Monoclinic NiMoO4 from first principles

The starting structure is Materials Project mp-505273.

VASP relaxed the atoms and the lattice in PBE+U, with PBE PAW potentials (O, Ni_pv, Mo_pv), a 520 eV cutoff, Gaussian smearing of 0.05 eV, U = 6.2 eV on Ni d, U = 4.38 eV on Mo d and 4×4×3 k-points along the computed cell's own vectors. r2SCAN was run once at that geometry, with no U, from the same starting spins. The spins are collinear and spin–orbit coupling is left out, so no moment has an orbital part. An atom's moment is the part within a sphere round it, so the atoms' moments needn't add up to the cell's. In a test, such moments on V to Ni lay typically 0.2 to 0.4 μB from measured ordered moments. In a test, a search of spin orders like the one below ended with antiparallel spins for three in four known antiferromagnets, and with parallel ones for seven in eight ferromagnets.

Computing times, on virtual CPUs of a shared Intel Xeon server
Method | k-points | Work | Runs | Total CPU time
PBE+U (VASP) | 4×4×3 | 1 cell of 24 atoms, relaxed | 4 | 2.7 h
r2SCAN (VASP) | 4×4×3 | 1 cell of 24 atoms, fixed geometry | 1 | 94 min
A total includes any relaxation, mostly from another method's geometry, and further runs for band edges, spin states, other properties or references, whose cells and meshes can differ.

The PBE+U formation energy is against the pure elements, each relaxed by the same method but with no U on Ni or Mo. It includes the fitted corrections of Wang et al. (2021) that the Materials Project uses: −0.687 eV for each O, −2.541 eV for each Ni and −3.202 eV for each Mo. In a test on known compounds, such values lay typically 0.05 eV per atom from measured enthalpies, and over 0.18 in one case of ten. It doesn't show whether the crystal is stable against other compounds.

The crystal is monoclinic (C2/m). Its 24-atom cell in extended XYZ format, in Å:
24
Lattice="4.8433 -4.4253 -0.0083 4.8433 4.4253 -0.0083 -3.1561 0 7.0845" pbc="T T T"
O 2.424 -1.345 5.389
O 4.106 -1.345 1.679
O 4.106 1.345 1.679
O 2.424 1.345 5.389
O 0.442 2.974 6.531
O 6.089 2.974 0.537
O 6.089 -2.974 0.537
O 0.442 -2.974 6.531
O 6.779 -1.359 2.961
O -0.248 -1.359 4.107
O -0.248 1.359 4.107
O 6.779 1.359 2.961
O 4.538 0 3.973
O 1.993 0 3.095
O 6.044 0 0.608
O 0.486 0 6.46
Ni 3.992 0 5.962
Ni 2.539 0 1.106
Ni 3.265 1.657 3.534
Ni 3.265 -1.657 3.534
Mo 5.798 0 2.546
Mo 0.732 0 4.522
Mo 4.843 1.91 -0.008
Mo 4.843 -1.91 -0.008

Spin moments in μB, in the same order of atoms:
PBE+U: 0.04 0.04 0.04 0.04 0.02 0.02 0.02 0.02 0.02 0.02 0.02 0.02 0.06 0.06 0.02 0.02 1.79 1.79 1.79 1.79 0.08 0.08 0.08 0.08
r2SCAN: 0.08 0.08 0.08 0.08 0.05 0.05 0.05 0.05 0.05 0.05 0.05 0.05 0.12 0.12 0.04 0.04 1.68 1.68 1.68 1.68 0.06 0.06 0.06 0.06

Property | Method and value
Net spin moment of the 24-atom cell | PBE+U gives 8.00 μB, r2SCAN gives 8.00 μB
Formation energy | PBE+U gives −1.817 eV/atom
Volume | PBE+U gives 12.64 Å³ per atom

In PBE+U the state given has parallel spins, and a gap at the computed k-points. Its spins started with sizes of 3 μB on Ni and 1 μB on Mo. The crystal was first relaxed from a start with parallel spins, and two other patterns of signs were then tried at that geometry. The first state is the one given. The nearest other had antiparallel spins that cancel, and lay within 1 meV per atom of Ni of it, above or below. So small a difference leaves the true order open. The relaxation kept the symmetry of the atoms and their starting spins. Any distortions of under 0.02 Å were then averaged out.

The measured ordered moment of Ni is 1.45 μB at 2 K (Ehrenberg et al., 1995; it includes the orbital moment), while PBE+U gives 1.79 μB.